Relaxed structures: SnGe2

In SnGe2, one Sn atom in 8 (site 2 of 2) was replaced by Mn, In or Sb. All runs used one cell of 24 atoms, in which the atoms and the lattice relaxed.

Mn substituting for Sn (site 2 of 2) in SnGe2 (P3m1), 1 in 8, spin-polarized, relaxed in PBEsol:
{"group": "P3m1", "cell": {"a": 8.33, "c": 10.396}, "sites": [["Ge", "1a", 0, 0, 0.0161], ["Ge", "1b", "1/3", "2/3", 0.6531], ["Ge", "1c", "2/3", "1/3", 0.3439], ["Ge", "1c", "2/3", "1/3", 0.5809], ["Ge", "3d", 0.1525, 0.305, 0.3436], ["Ge", "3d", 0.1664, 0.3328, 0.5801], ["Ge", "3d", 0.333, 0.1665, 0.6546], ["Ge", "3d", 0.5009, 0.0018, 0.0037], ["Mn", "1a", 0, 0, 0.2484], ["Sn", "1b", "1/3", "2/3", 0.909], ["Sn", "3d", 0.0059, 0.503, 0.2578], ["Sn", "3d", 0.3276, 0.1638, 0.9096]]}

In substituting for Sn (site 2 of 2) in SnGe2 (P3m1), 1 in 8, relaxed in PBEsol:
{"group": "P3m1", "cell": {"a": 8.428, "c": 10.4}, "sites": [["Ge", "1a", 0, 0, 0.0008], ["Ge", "1b", "1/3", "2/3", 0.6575], ["Ge", "1c", "2/3", "1/3", 0.3434], ["Ge", "1c", "2/3", "1/3", 0.5802], ["Ge", "3d", 0.164, 0.328, 0.3473], ["Ge", "3d", 0.1675, 0.3349, 0.5831], ["Ge", "3d", 0.3345, 0.1673, 0.6535], ["Ge", "3d", 0.5006, 0.0012, 0.0025], ["In", "1a", 0, 0, 0.2506], ["Sn", "1b", "1/3", "2/3", 0.9123], ["Sn", "3d", 0.0039, 0.502, 0.2565], ["Sn", "3d", 0.3323, 0.1662, 0.9089]]}

Sb substituting for Sn (site 2 of 2) in SnGe2 (P3m1), 1 in 8, relaxed in PBEsol:
{"group": "P3m1", "cell": {"a": 8.479, "c": 10.407}, "sites": [["Ge", "1a", 0, 0, 0.9982], ["Ge", "1b", "1/3", "2/3", 0.6511], ["Ge", "1c", "2/3", "1/3", 0.349], ["Ge", "1c", "2/3", "1/3", 0.5859], ["Ge", "3d", 0.0015, 0.5007, 0.9991], ["Ge", "3d", 0.1656, 0.3313, 0.5849], ["Ge", "3d", 0.1698, 0.3397, 0.3476], ["Ge", "3d", 0.3331, 0.1666, 0.6553], ["Sb", "1a", 0, 0, 0.2568], ["Sn", "1b", "1/3", "2/3", 0.9072], ["Sn", "3d", 0.3353, 0.1676, 0.9108], ["Sn", "3d", 0.5021, 0.0042, 0.2529]]}
